Computed properties of SbGaNAs (Pmm2)

This crystal was derived from InGaNAs (Pmm2; itself made from InAs by substitution) by replacing In by Sb.

The geometry is from PBE (VASP, 520 eV cutoff) under symmetry constraints. Values from the machine-learned potential MACE-MPA-0 follow a separate relaxation.

Computing times, on virtual CPUs of a shared server
Method | k-points | One run
PBE (VASP) | 10×9×7 | not given
r2SCAN+D3(BJ) (GPAW) | 10×9×7 | 4 min on 6 CPUs
MACE-MPA-0 | n/a | under 1 s on 1 CPU
One run is the wall time to compute the 4-atom cell from scratch, at fixed geometry with those k-points, plus any analysis of its bands, orbitals and charges, which differs between methods.

A machine-learned potential finds that this structure, once disturbed, distorts and gains at least 89 meV per atom. The plasma energy is the unscreened one, from the bands' slopes on the Fermi surface, which was sampled on a fine grid of its own, and not on the k-mesh. It is not the plasmon's energy, which is shifted by transitions between bands. Among metals that have been measured, Drude fits to optical data mostly come within 10% of such values for simple and noble metals. They are up to about 40% lower for transition metals and their compounds, and lower still for strongly correlated ones. The mean over directions is a root mean square. The product ρλ of resistivity and mean free path follows from the Fermi surface alone, which was sampled on a fine grid of its own, and not on the k-mesh. It assumes one mean free path λ for all electrons, and gives neither ρ nor λ by itself. The smaller it is, the less resistivity a thin film's or wire's surfaces add. As a guide to real films it is rough: among metals that have been measured, fits to resistivity against thickness match it for some, and are larger for most, at times tenfold. The mean over directions is a harmonic one.

data_SbGaNAs
_symmetry_space_group_name_H-M 'Pmm2'
_symmetry_Int_Tables_number 25
_cell_length_a 3.563
_cell_length_b 4.359
_cell_length_c 5.167
_cell_angle_alpha 90
_cell_angle_beta 90
_cell_angle_gamma 90
loop_
_atom_site_label
_atom_site_fract_x
_atom_site_fract_y
_atom_site_fract_z
N1 0.5 0.5 0.4992
Ga1 0 0.5 0.6934
As1 0 0 0.958
Sb1 0.5 0 0.3494

Method | Formation energy (eV/atom) | Volume per atom (Å³) | Drude plasma energy (mean over directions), in eV | Resistivity times mean free path, ρλ (mean over directions), in 10⁻¹⁶ Ω m²
PBE | 0.243 | 20.07 | 3.33 | 27.3
MACE-MPA-0 | 0.193 | 20.10 | n/a | n/a

It has no band gap in PBE.

At 0 K, PBE finds almost no stiffness against one strain, though local-orbital PBE+D3(BJ) in the program CP2K finds no imaginary vibration at the zone centre. In PBE it is unstable against its elements.